Computed properties of Zn7Rh (Fm-3m)

Zn7Rh was built from Ir7Rh (Fm-3m) by replacing Ir by Zn.

We optimised the atoms and lattice with plane-wave r2SCAN in our DFT code, keeping the symmetry. For comparison we relaxed it with PBEsol (our DFT code) and the machine-learned potential PET-OMat-S.

Computing times, on virtual CPUs of a shared AMD EPYC server
Method | k-points | One run
r2SCAN (our DFT code) | 9×9×9 | 34 s on 1 CPU
PBEsol (our DFT code) | 9×9×9 | 21 s on 1 CPU
MS2 (VASP) | 9×9×9 | not given
OFR2 (VASP) | 9×9×9 | not given
HSE06 (our DFT code) | 7×7×7 | 34 s on 6 CPUs
HSE12s+SOC (our DFT code) | 7×7×7 | 1.9 min on 16 CPUs
PET-OMat-S | n/a | under 1 s on 1 CPU
PBEsol+DMFT (w2dynamics) | 14×14×14 | not given
One run is the wall time to compute the 8-atom cell from scratch, at fixed geometry with those k-points, plus any analysis of its bands, orbitals and charges, which differs between methods. DMFT's k-points and times are for primitive cells, which can have fewer atoms, and one run covers its bands and all the iterations of its loop.

The resistivity is only the part that phonons cause in a perfect, ordered crystal, by the Boltzmann equation with harmonic phonons and no thermal expansion. In tests, half of 74 compounds measured 1.1 to 2 times r2SCAN's value, or 1.2 to 2.1 times PBEsol's, in part from their defects. A quarter measured more, carbides often several times as much, and a few about a third less than was computed. The density of states is a broadened average over interpolated bands, and can be 20% or more from the value at the Fermi level itself.

data_Zn7Rh
_symmetry_space_group_name_H-M 'Fm-3m'
_symmetry_Int_Tables_number 225
_cell_length_a 7.598
_cell_length_b 7.598
_cell_length_c 7.598
_cell_angle_alpha 90
_cell_angle_beta 90
_cell_angle_gamma 90
loop_
_atom_site_label
_atom_site_fract_x
_atom_site_fract_y
_atom_site_fract_z
Rh1 0 0 0
Zn1 0 0 0.5
Zn2 0 0.25 0.25

At 0 K, r2SCAN finds no imaginary vibration in a supercell of 64 atoms.

Property | r2SCAN | PBEsol | PET-OMat-S
Formation energy (eV/atom) | −0.178 | −0.167 | −0.173
Volume per atom (Å³) | 13.71 | 13.53 | 14.38
Resistivity from phonons at 300 K (mean over directions), in μΩ cm | 13.63 | 13.39 | n/a
Bulk modulus (GPa) | n/a | 125 | 107
Density of states at E_F (states/eV per atom) | 0.30 | 0.32 | n/a

It has no band gap in r2SCAN, and the states at the Fermi level are mainly Zn p and Rh d. It has none in HSE06 or HSE12s+SOC either. With 11×11×11 k-points in place of 9×9×9, r2SCAN gives a density of states at E_F of 0.34 states/eV per atom. Dynamical mean-field theory (PBEsol+DMFT in w2dynamics; U = 4.5 eV and J = 0.67 eV on Rh d) describes the paramagnet at 600 K. Such results depend on U and J. The paramagnet is a Fermi liquid. It has a mass enhancement of 1.0 and no large unscreened d moment.